Relaxed structures: CeNiB4

One point defect at a time was put into CeNiB4: Ni vacancy; Ce vacancy (20-fold site); Ce vacancy (21-fold site). The perfect cell has 24 atoms. Its lattice was held, and the atoms relaxed.

CeNiB4 (I4/mmm), relaxed in r2SCAN+rVV10:
{"group": "I4/mmm", "cell": {"a": 7.582, "c": 8.56}, "sites": [["B", "16l", 0.1116, 0.2754, 0.5], ["B", "16m", 0.2335, 0.2335, 0.1526], ["Ce", "4d", 0, 0.5, 0.25], ["Ce", "4e", 0, 0, 0.2985], ["Ni", "8i", 0, 0.2265, 0]]}

A neutral Ni vacancy in CeNiB4 (I4/mmm), 24-atom cell, relaxed in r2SCAN:
{"group": "Imm2", "cell": {"a": 7.599, "b": 8.573, "c": 7.599}, "sites": [["B", "4c", 0.1114, 0.5, 0.2753], ["B", "4c", 0.1115, 0.5, 0.7197], ["B", "4c", 0.2249, 0, 0.6088], ["B", "4c", 0.2285, 0, 0.3839], ["B", "8e", 0.2313, 0.1507, 0.7666], ["B", "8e", 0.2452, 0.1553, 0.238], ["Ce", "4d", 0, 0.2478, 0.4978], ["Ce", "4d", 0, 0.2977, 0.0028], ["Ni", "2a", 0, 0, 0.7719], ["Ni", "4c", 0.2245, 0, 0.0031]]}

A neutral Ni vacancy in CeNiB4 (I4/mmm), 24-atom cell, relaxed in PBEsol:
{"group": "Imm2", "cell": {"a": 7.544, "b": 8.529, "c": 7.544}, "sites": [["B", "4c", 0.1117, 0.5, 0.2766], ["B", "4c", 0.1118, 0.5, 0.7198], ["B", "4c", 0.2246, 0, 0.6086], ["B", "4c", 0.2271, 0, 0.3839], ["B", "8e", 0.2306, 0.151, 0.7672], ["B", "8e", 0.2437, 0.1555, 0.2368], ["Ce", "4d", 0, 0.2485, 0.4982], ["Ce", "4d", 0, 0.3, 0.002], ["Ni", "2a", 0, 0, 0.7712], ["Ni", "4c", 0.2224, 0, 0.004]]}

A neutral Ni vacancy in CeNiB4 (I4/mmm), 24-atom cell, relaxed in r2SCAN+rVV10:
{"group": "Imm2", "cell": {"a": 7.582, "b": 8.56, "c": 7.582}, "sites": [["B", "4c", 0.1115, 0.5, 0.2757], ["B", "4c", 0.1116, 0.5, 0.7196], ["B", "4c", 0.2246, 0, 0.6087], ["B", "4c", 0.2276, 0, 0.3837], ["B", "8e", 0.231, 0.1508, 0.7668], ["B", "8e", 0.2444, 0.1554, 0.2376], ["Ce", "4d", 0, 0.2479, 0.4978], ["Ce", "4d", 0, 0.2978, 0.0026], ["Ni", "2a", 0, 0, 0.7721], ["Ni", "4c", 0.2235, 0, 0.0034]]}

A neutral Ce vacancy (20-fold site) in CeNiB4 (I4/mmm), 24-atom cell, relaxed in r2SCAN:
{"group": "I-4m2", "cell": {"a": 7.599, "c": 8.573}, "sites": [["B", "16j", 0.1118, 0.2766, 0.4999], ["B", "16j", 0.2335, 0.2355, 0.8485], ["Ce", "2d", 0, 0.5, 0.75], ["Ce", "4e", 0, 0, 0.2951], ["Ni", "8i", 0, 0.2283, 0.0008]]}

A neutral Ce vacancy (20-fold site) in CeNiB4 (I4/mmm), 24-atom cell, relaxed in PBEsol:
{"group": "I-4m2", "cell": {"a": 7.544, "c": 8.529}, "sites": [["B", "16j", 0.1118, 0.2765, 0.5], ["B", "16j", 0.2323, 0.2347, 0.8483], ["Ce", "2d", 0, 0.5, 0.75], ["Ce", "4e", 0, 0, 0.297], ["Ni", "8i", 0, 0.2284, 0.0006]]}

A neutral Ce vacancy (20-fold site) in CeNiB4 (I4/mmm), 24-atom cell, relaxed in r2SCAN+rVV10:
{"group": "I-4m2", "cell": {"a": 7.582, "c": 8.56}, "sites": [["B", "16j", 0.1118, 0.2768, 0.4999], ["B", "16j", 0.2334, 0.2349, 0.8484], ["Ce", "2d", 0, 0.5, 0.75], ["Ce", "4e", 0, 0, 0.2952], ["Ni", "8i", 0, 0.228, 0.0008]]}

A neutral Ce vacancy (21-fold site) in CeNiB4 (I4/mmm), 24-atom cell, relaxed in r2SCAN:
{"group": "I4mm", "cell": {"a": 7.599, "c": 8.573}, "sites": [["B", "8c", 0.2344, 0.2344, 0.849], ["B", "8c", 0.235, 0.235, 0.1525], ["B", "16e", 0.1136, 0.279, 0.5001], ["Ce", "2a", 0, 0, 0.6881], ["Ce", "4b", 0, 0.5, 0.2525], ["Ni", "8d", 0, 0.2241, 0.0001]]}

A neutral Ce vacancy (21-fold site) in CeNiB4 (I4/mmm), 24-atom cell, relaxed in PBEsol:
{"group": "I4mm", "cell": {"a": 7.544, "c": 8.529}, "sites": [["B", "8c", 0.2324, 0.2324, 0.849], ["B", "8c", 0.2346, 0.2346, 0.1528], ["B", "16e", 0.1134, 0.2793, 0.4999], ["Ce", "2a", 0, 0, 0.6874], ["Ce", "4b", 0, 0.5, 0.2523], ["Ni", "8d", 0, 0.2245, 0.0005]]}

A neutral Ce vacancy (21-fold site) in CeNiB4 (I4/mmm), 24-atom cell, relaxed in r2SCAN+rVV10:
{"group": "I4mm", "cell": {"a": 7.582, "c": 8.56}, "sites": [["B", "8c", 0.2342, 0.2342, 0.8489], ["B", "8c", 0.2345, 0.2345, 0.1525], ["B", "16e", 0.1136, 0.2791, 0.5], ["Ce", "2a", 0, 0, 0.6883], ["Ce", "4b", 0, 0.5, 0.2525], ["Ni", "8d", 0, 0.2238, 0.0002]]}
